Relaxed structures: Pt2AuSn6

Films of Pt2AuSn6 with (10-10) faces were cut to different thicknesses. Each has the bulk's composition, and bare surfaces. Indices refer to the conventional cell of the ordered crystal (P-31m). The in-plane lattice was held at the bulk's, and all atoms relaxed.

Pt2AuSn6 (P-31m), relaxed in PBEsol (VASP):
{"group": "P-31m", "cell": {"a": 6.655, "c": 5.753}, "sites": [["Au", "1b", 0, 0, 0.5], ["Pt", "2c", "1/3", "2/3", 0], ["Sn", "6k", 0, 0.3717, 0.283]]}

The (10-10) surface of Pt2AuSn6 (P-31m), 5.8 Å film, relaxed in r2SCAN (VASP):
9
Lattice="6.7317 0 0 0 5.7456 0 0 0 17.2852" pbc="T T F"
Pt 0 0 6.832
Sn 2.355 1.057 6.886
Sn 4.376 4.689 6.886
Sn 5.884 1.665 8.643
Au 3.366 2.873 8.643
Sn 0.847 4.081 8.643
Sn 2.355 1.057 10.4
Sn 4.376 4.689 10.4
Pt 0 0 10.453

The (10-10) surface of Pt2AuSn6 (P-31m), 5.8 Å film, relaxed in PBEsol (VASP):
9
Lattice="6.6554 0 0 0 5.7529 0 0 0 17.2852" pbc="T T F"
Pt 0 0 6.844
Sn 2.332 1.061 6.914
Sn 4.323 4.692 6.914
Sn 5.814 1.671 8.643
Au 3.328 2.876 8.643
Sn 0.841 4.082 8.643
Pt 0 0 10.441
Sn 2.332 1.061 10.371
Sn 4.323 4.692 10.371

The (10-10) surface of Pt2AuSn6 (P-31m), 11.5 Å film, relaxed in r2SCAN (VASP):
18
Lattice="6.7317 0 0 0 5.7456 0 0 0 23.049" pbc="T T F"
Pt 0 0 6.763
Sn 2.373 1.036 6.888
Sn 4.359 4.709 6.888
Sn 5.882 1.626 8.611
Au 3.366 2.873 8.606
Sn 0.85 4.119 8.611
Pt 0 0 10.578
Sn 2.112 1.625 10.771
Sn 4.619 4.12 10.771
Sn 5.478 1.625 12.278
Sn 1.254 4.12 12.278
Pt 3.366 0 12.471
Sn 2.516 1.626 14.438
Au 0 2.873 14.443
Sn 4.216 4.119 14.438
Sn 5.739 1.036 16.161
Sn 0.993 4.709 16.161
Pt 3.366 0 16.286

The (10-10) surface of Pt2AuSn6 (P-31m), 11.5 Å film, relaxed in PBEsol (VASP):
18
Lattice="6.6554 0 0 0 5.7529 0 0 0 23.049" pbc="T T F"
Pt 0 0 6.796
Sn 2.346 1.046 6.937
Sn 4.309 4.707 6.937
Sn 5.808 1.63 8.634
Au 3.328 2.876 8.632
Sn 0.847 4.123 8.634
Pt 0 0 10.583
Sn 2.092 1.629 10.775
Sn 4.563 4.124 10.775
Sn 5.42 1.629 12.274
Sn 1.235 4.124 12.274
Pt 3.328 0 12.466
Sn 2.481 1.63 14.415
Au 0 2.876 14.417
Sn 4.175 4.123 14.415
Sn 5.674 1.046 16.112
Sn 0.981 4.707 16.112
Pt 3.328 0 16.253

The (10-10) surface of Pt2AuSn6 (P-31m), 17.3 Å film, relaxed in r2SCAN (VASP):
27
Lattice="6.7317 0 0 0 5.7456 0 0 0 28.8127" pbc="T T F"
Pt 0 0 6.732
Sn 2.368 1.031 6.859
Sn 4.364 4.715 6.859
Sn 5.879 1.638 8.567
Au 3.366 2.873 8.56
Sn 0.853 4.108 8.567
Pt 0 0 10.52
Sn 2.117 1.612 10.719
Sn 4.615 4.133 10.719
Sn 5.474 1.639 12.219
Sn 1.258 4.106 12.219
Pt 3.366 0 12.421
Sn 2.529 1.597 14.406
Au 0 2.873 14.406
Sn 4.202 4.148 14.406
Pt 3.366 0 16.391
Sn 5.474 1.639 16.593
Sn 1.258 4.106 16.593
Sn 2.117 1.612 18.094
Sn 4.615 4.133 18.094
Pt 0 0 18.293
Sn 5.879 1.638 20.245
Sn 0.853 4.108 20.245
Au 3.366 2.873 20.252
Sn 2.368 1.031 21.954
Sn 4.364 4.715 21.954
Pt 0 0 22.081

The (10-10) surface of Pt2AuSn6 (P-31m), 17.3 Å film, relaxed in PBEsol (VASP):
27
Lattice="6.6554 0 0 0 5.7529 0 0 0 28.8127" pbc="T T F"
Pt 0 0 6.806
Sn 2.342 1.038 6.963
Sn 4.313 4.715 6.963
Sn 5.808 1.642 8.633
Au 3.328 2.876 8.633
Sn 0.848 4.111 8.633
Pt 0 0 10.564
Sn 2.092 1.622 10.764
Sn 4.563 4.131 10.764
Sn 5.417 1.641 12.255
Sn 1.238 4.112 12.255
Pt 3.328 0 12.448
Sn 2.49 1.607 14.406
Au 0 2.876 14.406
Sn 4.165 4.146 14.406
Pt 3.328 0 16.365
Sn 5.417 1.641 16.557
Sn 1.238 4.112 16.557
Sn 2.092 1.622 18.049
Sn 4.563 4.131 18.049
Pt 0 0 18.248
Sn 5.808 1.642 20.18
Au 3.328 2.876 20.18
Sn 0.848 4.111 20.18
Sn 2.342 1.038 21.85
Sn 4.313 4.715 21.85
Pt 0 0 22.007
